Crystal record: SnGe6Se3Te4 (R3m)

The starting structure is that of GeTe (R3m), with 1/7 of the Ge replaced by Sn and 3/7 of the Te replaced by Se in one ordered arrangement.

r2SCAN+rVV10: meta-GGA DFT (VASP), gave the structure
HSE06: hybrid DFT (VASP), at the r2SCAN+rVV10 geometry
rev-vdW-DF2: plane-wave DFT (VASP), relaxed for itself
SCAN+rVV10: meta-GGA DFT (VASP), at the r2SCAN+rVV10 geometry

Computing times, on virtual CPUs of a shared Intel Xeon server
Method | k-points | One run
r2SCAN+rVV10 (VASP) | 7×7×7 | 6.7 min on 16 CPUs
rev-vdW-DF2 (VASP) | 7×7×7 | 4.9 min on 12 CPUs
r2SCAN (VASP) | 7×7×7 | 54 min on 1 CPU
SCAN+rVV10 (VASP) | 7×7×7 | 9 min on 6 CPUs
HSE06 (VASP) | 4×4×4 | 48 min on 16 CPUs
One run is the wall time to compute the 14-atom cell from scratch, at fixed geometry with those k-points, plus any analysis of its bands, orbitals and charges, which differs between methods.

Spin-orbit coupling is left out of the properties listed below, though the crystal holds Te. SCAN+rVV10 is the meta-GGA SCAN with nonlocal correlation for dispersion forces. SCAN+rVV10 typically makes a semiconductor's gap 0.8 eV too narrow.

Property | Method and value
Band gap (eV) | r2SCAN+rVV10 gives 0.26, HSE06 gives 0.41, rev-vdW-DF2 gives 0.26, SCAN+rVV10 gives 0.30
Formation energy (eV/atom) | r2SCAN+rVV10 gives −0.120, rev-vdW-DF2 gives −0.184
Volume per atom (Å³) | r2SCAN+rVV10 gives 25.88, rev-vdW-DF2 gives 26.17
Harmonic-mean electron mass (m_e) | SCAN+rVV10 gives 0.256

Trigonal, R3m (No. 160, hexagonal axes), with a = 4.107 Å, c = 74.392 Å
Ge 3a (0, 0, 0.0026), 3a (0, 0, 0.7179), 3a (0, 0, 0.4333), 3a (0, 0, 0.1437), 3a (0, 0, 0.8543), 3a (0, 0, 0.5699)
Se 3a (0, 0, 0.7834), 3a (0, 0, 0.4940), 3a (0, 0, 0.9202)
Sn 3a (0, 0, 0.2836)
Te 3a (0, 0, 0.0714), 3a (0, 0, 0.2079), 3a (0, 0, 0.6407), 3a (0, 0, 0.3560)

Sn has 3 Se at 3.26 and 3 Te at 2.96 Å.